Magnetic moments of Tm2Fe15Ga2C3 (R-3m)

The starting structure is that of Sm2Fe15Ga2C3 (R-3m), with Sm replaced by Tm.

VASP relaxed the atoms and the lattice in PBE, with PBE PAW potentials (C, Fe_pv, Ga_d, Tm_3), a 520 eV cutoff, Gaussian smearing of 0.1 eV and 4×4×4 k-points along the computed cell's own vectors. The spins are collinear and spin–orbit coupling is left out, so no moment has an orbital part. An atom's moment is the part within a sphere round it, so the atoms' moments needn't add up to the cell's. In a test, such moments on V to Ni lay typically 0.2 to 0.4 μB from measured ordered moments.

Computing times, on virtual CPUs of a shared Intel Xeon server
Method | k-points | Work | Runs | Total CPU time
PBE (VASP) | 4×4×4 | 1 cell of 22 atoms, relaxed | 2 | 68 min
A total includes any relaxation, mostly from another method's geometry, and further runs for band edges, spin states, other properties or references, whose cells and meshes can differ.

The 4f electrons of Tm are frozen in the core, as in Tm³⁺, so no computed moment includes theirs. By Hund's rules the free ion has 7 μB, from spin and orbit together, and a crystal's field can lower that. The PBE formation energy is against the pure elements, each relaxed by the same method, and has no fitted corrections. In a test on known compounds, such values lay typically 0.05 eV per atom from measured enthalpies, and over 0.18 in one case of ten. It doesn't show whether the crystal is stable against other compounds.

The crystal is trigonal (R-3m). Its 22-atom cell in POSCAR format:
Tm2Fe15Ga2C3
1.0
4.3078 2.4871 4.186
-4.3078 2.4871 4.186
0 -4.9742 4.186
C Fe Ga Tm
3 15 2 2
Direct
0.5 0 0.5
0.5 0.5 0
0 0.5 0.5
0 0.5 0
0 0 0.5
0.5 0 0
0.2844 0 0.7156
0.7156 0.2844 0
0 0.7156 0.2844
0.2844 0.7156 0
0 0.2844 0.7156
0.7156 0 0.2844
0.3459 0.8506 0.3459
0.3459 0.3459 0.8506
0.8506 0.3459 0.3459
0.6541 0.1494 0.6541
0.6541 0.6541 0.1494
0.1494 0.6541 0.6541
0.8963 0.8963 0.8963
0.1037 0.1037 0.1037
0.6517 0.6517 0.6517
0.3483 0.3483 0.3483

Spin moments in μB, without the 4f electrons of Tm, in the same order of atoms:
PBE: −0.10 −0.10 −0.10 2.37 2.37 2.37 1.77 1.77 1.77 1.77 1.77 1.77 2.18 2.18 2.18 2.18 2.18 2.18 −0.07 −0.07 −0.26 −0.26

Net spin moment of the 22-atom cell, without the 4f electrons of Tm: PBE gives 29.40 μB
Formation energy: PBE gives −0.139 eV/atom
Volume: PBE gives 12.23 Å³ per atom

In PBE the state given has parallel spins, and no gap or one of under 0.1 eV. Its spins started with sizes of 3 μB on Fe. The crystal was relaxed from a start with parallel spins. No other order was tried, so the true one is left open. The relaxation kept the symmetry of the atoms and their starting spins. Any distortions of under 0.02 Å were then averaged out.